Relaxed structures: HfZr2TiN4

In HfZr2TiN4, every Hf atom was replaced by Nb, Ta or W. Each began in the structure of HfZr2TiN4, and the atoms and the lattice relaxed within its symmetry.

HfZr2TiN4 (Pmm2), relaxed in r2SCAN (our DFT code):
{"group": "Pmm2", "cell": {"a": 3.12, "b": 5.392, "c": 5.394}, "sites": [["Hf", "1d", 0.5, 0.5, 0.3327], ["N", "2g", 0, 0.2566, 0.5037], ["N", "2h", 0.5, 0.2584, 0.9963], ["Ti", "1b", 0, 0.5, 0.8345], ["Zr", "1a", 0, 0, 0.1647], ["Zr", "1c", 0.5, 0, 0.6682]]}

HfZr2TiN4 (Pmm2), relaxed in PBEsol (our DFT code):
{"group": "Pmm2", "cell": {"a": 3.1, "b": 5.347, "c": 5.36}, "sites": [["Hf", "1d", 0.5, 0.5, 0.3331], ["N", "2g", 0, 0.2562, 0.5043], ["N", "2h", 0.5, 0.2586, 0.9958], ["Ti", "1b", 0, 0.5, 0.8339], ["Zr", "1a", 0, 0, 0.1645], ["Zr", "1c", 0.5, 0, 0.6683]]}

HfZr2TiN4 (Pmm2), relaxed in GAM (VASP):
{"group": "Pmm2", "cell": {"a": 3.137, "b": 5.424, "c": 5.425}, "sites": [["Hf", "1d", 0.5, 0.5, 0.3324], ["N", "2g", 0, 0.257, 0.5036], ["N", "2h", 0.5, 0.2585, 0.9963], ["Ti", "1b", 0, 0.5, 0.8349], ["Zr", "1a", 0, 0, 0.1649], ["Zr", "1c", 0.5, 0, 0.668]]}

HfZr2TiN4 (Pmm2), relaxed in rev-vdW-DF2 (VASP):
{"group": "Pmm2", "cell": {"a": 3.115, "b": 5.386, "c": 5.385}, "sites": [["Hf", "1d", 0.5, 0.5, 0.3331], ["N", "2g", 0, 0.2566, 0.5034], ["N", "2h", 0.5, 0.2587, 0.9966], ["Ti", "1b", 0, 0.5, 0.8341], ["Zr", "1a", 0, 0, 0.1645], ["Zr", "1c", 0.5, 0, 0.6683]]}

HfZr2TiN4 (Pmm2), relaxed in MS2 (VASP):
{"group": "Pmm2", "cell": {"a": 3.11, "b": 5.377, "c": 5.38}, "sites": [["Hf", "1d", 0.5, 0.5, 0.3331], ["N", "2g", 0, 0.2568, 0.5029], ["N", "2h", 0.5, 0.2586, 0.997], ["Ti", "1b", 0, 0.5, 0.8344], ["Zr", "1a", 0, 0, 0.1646], ["Zr", "1c", 0.5, 0, 0.6682]]}

HfZr2TiN4 (Pmm2), relaxed in HSE06 (our DFT code):
{"group": "Pmm2", "cell": {"a": 3.111, "b": 5.358, "c": 5.375}, "sites": [["Hf", "1d", 0.5, 0.5, 0.3328], ["N", "2g", 0, 0.2558, 0.5047], ["N", "2h", 0.5, 0.2581, 0.9953], ["Ti", "1b", 0, 0.5, 0.8341], ["Zr", "1a", 0, 0, 0.1649], ["Zr", "1c", 0.5, 0, 0.6684]]}

NbZr2TiN4 (Pmm2), relaxed in r2SCAN (our DFT code):
{"group": "Pmm2", "cell": {"a": 3.069, "b": 5.414, "c": 5.319}, "sites": [["N", "2g", 0, 0.2605, 0.5018], ["N", "2h", 0.5, 0.2614, 0.9979], ["Nb", "1d", 0.5, 0.5, 0.3313], ["Ti", "1b", 0, 0.5, 0.8346], ["Zr", "1a", 0, 0, 0.1657], ["Zr", "1c", 0.5, 0, 0.669]]}

NbZr2TiN4 (Pmm2), relaxed in PBEsol (our DFT code):
{"group": "Pmm2", "cell": {"a": 3.05, "b": 5.366, "c": 5.284}, "sites": [["N", "2g", 0, 0.2609, 0.5021], ["N", "2h", 0.5, 0.2619, 0.9978], ["Nb", "1d", 0.5, 0.5, 0.3316], ["Ti", "1b", 0, 0.5, 0.8343], ["Zr", "1a", 0, 0, 0.1657], ["Zr", "1c", 0.5, 0, 0.6688]]}

NbZr2TiN4 (Pmm2), relaxed in GAM (VASP):
{"group": "Pmm2", "cell": {"a": 3.087, "b": 5.439, "c": 5.349}, "sites": [["N", "2g", 0, 0.2614, 0.5021], ["N", "2h", 0.5, 0.262, 0.9977], ["Nb", "1d", 0.5, 0.5, 0.3305], ["Ti", "1b", 0, 0.5, 0.8352], ["Zr", "1a", 0, 0, 0.1663], ["Zr", "1c", 0.5, 0, 0.6684]]}

NbZr2TiN4 (Pmm2), relaxed in rev-vdW-DF2 (VASP):
{"group": "Pmm2", "cell": {"a": 3.065, "b": 5.408, "c": 5.312}, "sites": [["N", "2g", 0, 0.2608, 0.5018], ["N", "2h", 0.5, 0.2617, 0.998], ["Nb", "1d", 0.5, 0.5, 0.3314], ["Ti", "1b", 0, 0.5, 0.8343], ["Zr", "1a", 0, 0, 0.1657], ["Zr", "1c", 0.5, 0, 0.6688]]}

NbZr2TiN4 (Pmm2), relaxed in MS2 (VASP):
{"group": "Pmm2", "cell": {"a": 3.064, "b": 5.403, "c": 5.311}, "sites": [["N", "2g", 0, 0.2604, 0.5018], ["N", "2h", 0.5, 0.2612, 0.9978], ["Nb", "1d", 0.5, 0.5, 0.3315], ["Ti", "1b", 0, 0.5, 0.8351], ["Zr", "1a", 0, 0, 0.1657], ["Zr", "1c", 0.5, 0, 0.6685]]}

NbZr2TiN4 (Pmm2), relaxed in HSE06 (our DFT code):
{"group": "Pmm2", "cell": {"a": 3.052, "b": 5.374, "c": 5.293}, "sites": [["N", "2g", 0, 0.2605, 0.502], ["N", "2h", 0.5, 0.2617, 0.9975], ["Nb", "1d", 0.5, 0.5, 0.331], ["Ti", "1b", 0, 0.5, 0.8349], ["Zr", "1a", 0, 0, 0.1662], ["Zr", "1c", 0.5, 0, 0.669]]}

TaZr2TiN4 (Pmm2), relaxed in r2SCAN (our DFT code):
{"group": "Pmm2", "cell": {"a": 3.066, "b": 5.414, "c": 5.31}, "sites": [["N", "2g", 0, 0.2625, 0.4993], ["N", "2h", 0.5, 0.2623, 0.0006], ["Ta", "1d", 0.5, 0.5, 0.3301], ["Ti", "1b", 0, 0.5, 0.8359], ["Zr", "1a", 0, 0, 0.1649], ["Zr", "1c", 0.5, 0, 0.6693]]}

TaZr2TiN4 (Pmm2), relaxed in PBEsol (our DFT code):
{"group": "Pmm2", "cell": {"a": 3.049, "b": 5.368, "c": 5.278}, "sites": [["N", "2g", 0, 0.2623, 0.5001], ["N", "2h", 0.5, 0.2624, 0.9999], ["Ta", "1d", 0.5, 0.5, 0.3306], ["Ti", "1b", 0, 0.5, 0.8353], ["Zr", "1a", 0, 0, 0.1651], ["Zr", "1c", 0.5, 0, 0.6691]]}

TaZr2TiN4 (Pmm2), relaxed in GAM (VASP):
{"group": "Pmm2", "cell": {"a": 3.084, "b": 5.438, "c": 5.341}, "sites": [["N", "2g", 0, 0.2631, 0.4998], ["N", "2h", 0.5, 0.2626, 0.0002], ["Ta", "1d", 0.5, 0.5, 0.3291], ["Ti", "1b", 0, 0.5, 0.8365], ["Zr", "1a", 0, 0, 0.1658], ["Zr", "1c", 0.5, 0, 0.6685]]}

TaZr2TiN4 (Pmm2), relaxed in rev-vdW-DF2 (VASP):
{"group": "Pmm2", "cell": {"a": 3.065, "b": 5.411, "c": 5.308}, "sites": [["N", "2g", 0, 0.262, 0.5], ["N", "2h", 0.5, 0.2621, 0.9999], ["Ta", "1d", 0.5, 0.5, 0.3305], ["Ti", "1b", 0, 0.5, 0.8354], ["Zr", "1a", 0, 0, 0.1651], ["Zr", "1c", 0.5, 0, 0.6691]]}

TaZr2TiN4 (Pmm2), relaxed in MS2 (VASP):
{"group": "Pmm2", "cell": {"a": 3.061, "b": 5.402, "c": 5.302}, "sites": [["N", "2g", 0, 0.2622, 0.4995], ["N", "2h", 0.5, 0.2619, 0.0003], ["Ta", "1d", 0.5, 0.5, 0.3304], ["Ti", "1b", 0, 0.5, 0.8361], ["Zr", "1a", 0, 0, 0.1652], ["Zr", "1c", 0.5, 0, 0.6688]]}

TaZr2TiN4 (Pmm2), relaxed in HSE06 (our DFT code):
{"group": "Pmm2", "cell": {"a": 3.053, "b": 5.377, "c": 5.289}, "sites": [["N", "2g", 0, 0.2619, 0.4999], ["N", "2h", 0.5, 0.262, 0.9997], ["Ta", "1d", 0.5, 0.5, 0.3298], ["Ti", "1b", 0, 0.5, 0.8364], ["Zr", "1a", 0, 0, 0.1653], ["Zr", "1c", 0.5, 0, 0.6692]]}

WZr2TiN4 (Pmm2), relaxed in PBEsol (our DFT code):
{"group": "Pmm2", "cell": {"a": 2.993, "b": 5.451, "c": 5.191}, "sites": [["N", "2g", 0, 0.2672, 0.4975], ["N", "2h", 0.5, 0.2664, 0.0022], ["Ti", "1b", 0, 0.5, 0.8346], ["W", "1d", 0.5, 0.5, 0.3304], ["Zr", "1a", 0, 0, 0.1657], ["Zr", "1c", 0.5, 0, 0.67]]}

WZr2TiN4 (Pmm2), relaxed in GAM (VASP):
{"group": "Pmm2", "cell": {"a": 3.027, "b": 5.524, "c": 5.253}, "sites": [["N", "2g", 0, 0.2683, 0.4974], ["N", "2h", 0.5, 0.2672, 0.0022], ["Ti", "1b", 0, 0.5, 0.8361], ["W", "1d", 0.5, 0.5, 0.3286], ["Zr", "1a", 0, 0, 0.1665], ["Zr", "1c", 0.5, 0, 0.6696]]}

WZr2TiN4 (Pmm2), relaxed in rev-vdW-DF2 (VASP):
{"group": "Pmm2", "cell": {"a": 3.01, "b": 5.498, "c": 5.22}, "sites": [["N", "2g", 0, 0.2668, 0.4977], ["N", "2h", 0.5, 0.2662, 0.002], ["Ti", "1b", 0, 0.5, 0.8345], ["W", "1d", 0.5, 0.5, 0.3306], ["Zr", "1a", 0, 0, 0.1655], ["Zr", "1c", 0.5, 0, 0.6699]]}

WZr2TiN4 (Pmm2), relaxed in MS2 (VASP):
{"group": "Pmm2", "cell": {"a": 3.008, "b": 5.488, "c": 5.217}, "sites": [["N", "2g", 0, 0.2668, 0.4976], ["N", "2h", 0.5, 0.2658, 0.0019], ["Ti", "1b", 0, 0.5, 0.8355], ["W", "1d", 0.5, 0.5, 0.3308], ["Zr", "1a", 0, 0, 0.1654], ["Zr", "1c", 0.5, 0, 0.6693]]}

WZr2TiN4 (Pmm2), relaxed in HSE06 (our DFT code):
{"group": "Pmm2", "cell": {"a": 2.993, "b": 5.463, "c": 5.198}, "sites": [["N", "2g", 0, 0.2672, 0.4976], ["N", "2h", 0.5, 0.2666, 0.0019], ["Ti", "1b", 0, 0.5, 0.8342], ["W", "1d", 0.5, 0.5, 0.331], ["Zr", "1a", 0, 0, 0.1656], ["Zr", "1c", 0.5, 0, 0.6701]]}

TaZr2TiN4 (Pmm2), held on the lattice of HfZr2TiN4, relaxed in r2SCAN (our DFT code):
{"group": "Pmm2", "cell": {"a": 3.12, "b": 5.392, "c": 5.394}, "sites": [["N", "2g", 0, 0.2621, 0.4983], ["N", "2h", 0.5, 0.2616, 0.0017], ["Ta", "1d", 0.5, 0.5, 0.3303], ["Ti", "1b", 0, 0.5, 0.8362], ["Zr", "1a", 0, 0, 0.1643], ["Zr", "1c", 0.5, 0, 0.6693]]}

TaZr2TiN4 (Pmm2), held on the lattice of HfZr2TiN4, relaxed in PBEsol (our DFT code):
{"group": "Pmm2", "cell": {"a": 3.1, "b": 5.347, "c": 5.36}, "sites": [["N", "2g", 0, 0.2619, 0.4992], ["N", "2h", 0.5, 0.2618, 0.0007], ["Ta", "1d", 0.5, 0.5, 0.3308], ["Ti", "1b", 0, 0.5, 0.8357], ["Zr", "1a", 0, 0, 0.1646], ["Zr", "1c", 0.5, 0, 0.669]]}

TaZr2TiN4 (Pmm2), held on the lattice of HfZr2TiN4, relaxed in GAM (VASP):
{"group": "Pmm2", "cell": {"a": 3.137, "b": 5.424, "c": 5.425}, "sites": [["N", "2g", 0, 0.2627, 0.4989], ["N", "2h", 0.5, 0.2619, 0.0012], ["Ta", "1d", 0.5, 0.5, 0.329], ["Ti", "1b", 0, 0.5, 0.8369], ["Zr", "1a", 0, 0, 0.1655], ["Zr", "1c", 0.5, 0, 0.6685]]}

TaZr2TiN4 (Pmm2), held on the lattice of HfZr2TiN4, relaxed in rev-vdW-DF2 (VASP):
{"group": "Pmm2", "cell": {"a": 3.115, "b": 5.386, "c": 5.385}, "sites": [["N", "2g", 0, 0.2617, 0.4992], ["N", "2h", 0.5, 0.2615, 0.0008], ["Ta", "1d", 0.5, 0.5, 0.3306], ["Ti", "1b", 0, 0.5, 0.8357], ["Zr", "1a", 0, 0, 0.1646], ["Zr", "1c", 0.5, 0, 0.6691]]}

TaZr2TiN4 (Pmm2), held on the lattice of HfZr2TiN4, relaxed in MS2 (VASP):
{"group": "Pmm2", "cell": {"a": 3.11, "b": 5.377, "c": 5.38}, "sites": [["N", "2g", 0, 0.2619, 0.4988], ["N", "2h", 0.5, 0.2613, 0.0011], ["Ta", "1d", 0.5, 0.5, 0.3305], ["Ti", "1b", 0, 0.5, 0.8361], ["Zr", "1a", 0, 0, 0.1647], ["Zr", "1c", 0.5, 0, 0.6689]]}

TaZr2TiN4 (Pmm2), held on the lattice of HfZr2TiN4, relaxed in HSE06 (our DFT code):
{"group": "Pmm2", "cell": {"a": 3.11, "b": 5.359, "c": 5.374}, "sites": [["N", "2g", 0, 0.2615, 0.4989], ["N", "2h", 0.5, 0.2614, 0.0009], ["Ta", "1d", 0.5, 0.5, 0.3301], ["Ti", "1b", 0, 0.5, 0.8367], ["Zr", "1a", 0, 0, 0.1642], ["Zr", "1c", 0.5, 0, 0.6693]]}
